Relaxed structures: CsAu

Biaxial strain was applied to CsAu in the (110) plane. Positive strain is tensile. The atoms and the rest of the lattice relaxed, so that the only stress is the imposed one.

CsAu (Pm-3m), relaxed in AM05 (SIESTA):
{"group": "Pm-3m", "cell": {"a": 4.198}, "sites": [["Au", "1b", 0.5, 0.5, 0.5], ["Cs", "1a", 0, 0, 0]]}

CsAu (Pm-3m), +0.8% biaxial strain in the (110) plane, relaxed in PBEsol (Quantum ESPRESSO):
{"group": "Cmmm", "cell": {"a": 5.841, "b": 5.917, "c": 4.184}, "sites": [["Au", "2c", 0, 0.5, 0.5], ["Cs", "2a", 0, 0, 0]]}

CsAu (Pm-3m), +0.8% biaxial strain in the (110) plane, relaxed in AM05 (SIESTA):
{"group": "Cmmm", "cell": {"a": 5.913, "b": 5.984, "c": 4.232}, "sites": [["Au", "2c", 0, 0.5, 0.5], ["Cs", "2a", 0, 0, 0]]}

CsAu (Pm-3m), +1.6% biaxial strain in the (110) plane, relaxed in PBEsol (Quantum ESPRESSO):
{"group": "Cmmm", "cell": {"a": 5.812, "b": 5.964, "c": 4.217}, "sites": [["Au", "2c", 0, 0.5, 0.5], ["Cs", "2a", 0, 0, 0]]}

CsAu (Pm-3m), +1.6% biaxial strain in the (110) plane, relaxed in AM05 (SIESTA):
{"group": "Cmmm", "cell": {"a": 5.889, "b": 6.032, "c": 4.265}, "sites": [["Au", "2c", 0, 0.5, 0.5], ["Cs", "2a", 0, 0, 0]]}

CsAu (Pm-3m), +2.4% biaxial strain in the (110) plane, relaxed in AM05 (SIESTA):
{"group": "Cmmm", "cell": {"a": 5.864, "b": 6.079, "c": 4.299}, "sites": [["Au", "2c", 0, 0.5, 0.5], ["Cs", "2a", 0, 0, 0]]}

CsAu (Pm-3m), +2.4% biaxial strain in the (110) plane, other dimensions held, relaxed in AM05 (SIESTA):
{"group": "Cmmm", "cell": {"a": 5.937, "b": 6.079, "c": 4.299}, "sites": [["Au", "2c", 0, 0.5, 0.5], ["Cs", "2a", 0, 0, 0]]}
